Relaxed structures: CsNaCd2Sb2

In CsNaCd2Sb2, a fraction x of the Cd atoms was replaced by Mg. Every composition used one cell of 12 atoms with 4 of these sites, and the atoms and the lattice relaxed.

CsNaCd2Sb2 (C2/m), relaxed in r2SCAN (VASP):
{"group": "C2/m", "cell": {"a": 8.441, "b": 4.884, "c": 9.559, "beta": 90.12}, "sites": [["Cd", "4i", 0.1666, 0.5, 0.6486], ["Cs", "2a", 0, 0, 0], ["Na", "2c", 0, 0, 0.5], ["Sb", "4i", 0.1668, 0.5, 0.2912]]}

CsNaCd2Sb2 (C2/m), relaxed in PBEsol (VASP):
{"group": "C2/m", "cell": {"a": 8.389, "b": 4.854, "c": 9.281, "beta": 90.11}, "sites": [["Cd", "4i", 0.1666, 0.5, 0.6446], ["Cs", "2a", 0, 0, 0], ["Na", "2c", 0, 0, 0.5], ["Sb", "4i", 0.1669, 0.5, 0.2874]]}

Cs2Na2MgCd3Sb4 (Cm), relaxed in PBEsol (VASP):
{"group": "Cm", "cell": {"a": 20.484, "b": 4.837, "c": 8.394, "beta": 113.95}, "sites": [["Cd", "2a", 0.1611, 0.5, 0.9958], ["Cd", "2a", 0.3123, 0.5, 0.4781], ["Cd", "2a", 0.332, 0, 0.0005], ["Cs", "2a", 0.499, 0.5, 0.9972], ["Cs", "2a", 0.499, 0, 0.5017], ["Mg", "2a", 0.188, 0, 0.5173], ["Na", "2a", 0.2479, 0, 0.2253], ["Na", "2a", 0.2552, 0.5, 0.7789], ["Sb", "2a", 0.1448, 0, 0.8044], ["Sb", "2a", 0.1468, 0.5, 0.3177], ["Sb", "2a", 0.3525, 0, 0.6833], ["Sb", "2a", 0.3614, 0.5, 0.1998]]}

CsNaMgCdSb2 (Cm), relaxed in r2SCAN (VASP):
{"group": "Cm", "cell": {"a": 8.502, "b": 4.912, "c": 9.364, "beta": 90.01}, "sites": [["Cd", "2a", 0.1666, 0.5, 0.6338], ["Cs", "2a", 0.0002, 0, 0.9977], ["Mg", "2a", 0.3334, 0, 0.3613], ["Na", "2a", 0.4997, 0.5, 0.5048], ["Sb", "2a", 0.1669, 0.5, 0.2988], ["Sb", "2a", 0.3332, 0, 0.7036]]}

CsNaMgCdSb2 (Cm), relaxed in PBEsol (VASP):
{"group": "Cm", "cell": {"a": 8.448, "b": 4.885, "c": 9.163, "beta": 90.07}, "sites": [["Cd", "2a", 0.3334, 0, 0.3664], ["Cs", "2a", 0, 0, 0.0024], ["Mg", "2a", 0.1666, 0.5, 0.639], ["Na", "2a", 0.0001, 0, 0.4951], ["Sb", "2a", 0.1668, 0.5, 0.2912], ["Sb", "2a", 0.3331, 0, 0.7059]]}

Cs2Na2Mg3CdSb4 (Cm), relaxed in PBEsol (VASP):
{"group": "Cm", "cell": {"a": 20.133, "b": 4.899, "c": 8.479, "beta": 114.86}, "sites": [["Cd", "2a", 0.1802, 0.5, 0.3457], ["Cs", "2a", 0.0015, 0, 0.0037], ["Cs", "2a", 0.4996, 0, 0.4972], ["Mg", "2a", 0.1857, 0, 0.8539], ["Mg", "2a", 0.3161, 0.5, 0.1491], ["Mg", "2a", 0.32, 0, 0.6538], ["Na", "2a", 0.2472, 0, 0.254], ["Na", "2a", 0.2505, 0.5, 0.7438], ["Sb", "2a", 0.1473, 0, 0.4838], ["Sb", "2a", 0.1479, 0.5, 0.9778], ["Sb", "2a", 0.3513, 0, 0.0189], ["Sb", "2a", 0.3525, 0.5, 0.5184]]}

CsNaMg2Sb2 (C2/m), relaxed in r2SCAN (VASP):
{"group": "C2/m", "cell": {"a": 8.532, "b": 4.927, "c": 9.29, "beta": 90.01}, "sites": [["Cs", "2a", 0, 0, 0], ["Mg", "4i", 0.1666, 0.5, 0.6316], ["Na", "2c", 0, 0, 0.5], ["Sb", "4i", 0.1667, 0.5, 0.3032]]}

CsNaMg2Sb2 (C2/m), relaxed in PBEsol (VASP):
{"group": "C2/m", "cell": {"a": 8.505, "b": 4.913, "c": 9.105, "beta": 90.02}, "sites": [["Cs", "2a", 0, 0, 0], ["Mg", "4i", 0.1666, 0.5, 0.6334], ["Na", "2c", 0, 0, 0.5], ["Sb", "4i", 0.1668, 0.5, 0.2982]]}
